Relaxed structures: Sn2GeSi

The amount of Bi in Sn2GeSi was varied, by putting it in place of one Sn atom (next to 4 Sn) in cells of 32 and 8 atoms. In each cell the atoms and the lattice relaxed.

Bi substituting for Sn (next to 4 Sn) in Sn2GeSi (P3m1), 6.25% Bi, relaxed in r2SCAN (VASP):
{"group": "P3m1", "cell": {"a": 8.545, "c": 14.263}, "sites": [["Bi", "1a", 0, 0, 0.7815], ["Ge", "1c", "2/3", "1/3", 0.0465], ["Ge", "1c", "2/3", "1/3", 0.5076], ["Ge", "3d", 0.1669, 0.3338, 0.5071], ["Ge", "3d", 0.1687, 0.3374, 0.0466], ["Si", "1a", 0, 0, 0.2937], ["Si", "1a", 0, 0, 0.4603], ["Si", "3d", 0.5004, 0.0007, 0.2941], ["Si", "3d", 0.5004, 0.0009, 0.46], ["Sn", "1a", 0, 0, 0.9898], ["Sn", "1c", "2/3", "1/3", 0.2332], ["Sn", "1c", "2/3", "1/3", 0.694], ["Sn", "3d", 0.1671, 0.3341, 0.2337], ["Sn", "3d", 0.173, 0.3459, 0.6938], ["Sn", "3d", 0.5007, 0.0013, 0.9807], ["Sn", "3d", 0.5023, 0.0046, 0.7818]]}

Bi substituting for Sn (next to 4 Sn) in Sn2GeSi (P3m1), 6.25% Bi, relaxed in PBEsol (VASP):
{"group": "P3m1", "cell": {"a": 8.508, "c": 14.213}, "sites": [["Bi", "1a", 0, 0, 0.7807], ["Ge", "1c", "2/3", "1/3", 0.0479], ["Ge", "1c", "2/3", "1/3", 0.5049], ["Ge", "3d", 0.1669, 0.3339, 0.5059], ["Ge", "3d", 0.1685, 0.337, 0.047], ["Si", "1a", 0, 0, 0.2943], ["Si", "1a", 0, 0, 0.4611], ["Si", "3d", 0.5, 0.0001, 0.4605], ["Si", "3d", 0.5001, 0.0002, 0.2942], ["Sn", "1a", 0, 0, 0.9888], ["Sn", "1c", "2/3", "1/3", 0.2347], ["Sn", "1c", "2/3", "1/3", 0.6914], ["Sn", "3d", 0.1668, 0.3337, 0.2342], ["Sn", "3d", 0.174, 0.348, 0.6928], ["Sn", "3d", 0.5009, 0.0017, 0.9813], ["Sn", "3d", 0.5032, 0.0063, 0.7828]]}

Bi substituting for Sn (next to 4 Sn) in Sn2GeSi (P3m1), 25% Bi, relaxed in r2SCAN (VASP):
8
Lattice="2.1225 -3.6763 0 -4.2451 0 0 0 0 -14.9381" pbc="T T T"
Sn 0 -2.451 -14.876
Bi 0 -2.451 -11.67
Sn 0 0 -10.153
Ge 0 0 -7.466
Si 0 -2.451 -6.777
Si 0 -2.451 -4.418
Sn 0 0 -3.533
Ge 0 0 -0.86

Bi substituting for Sn (next to 4 Sn) in Sn2GeSi (P3m1), 25% Bi, relaxed in PBEsol (VASP):
8
Lattice="2.1257 -3.6817 0 -4.2513 0 0 0 0 -14.6836" pbc="T T T"
Sn 0 -2.454 -14.595
Bi 0 -2.454 -11.494
Sn 0 0 -9.985
Ge 0 0 -7.301
Si 0 -2.454 -6.704
Si 0 -2.454 -4.344
Sn 0 0 -3.492
Ge 0 0 -0.821
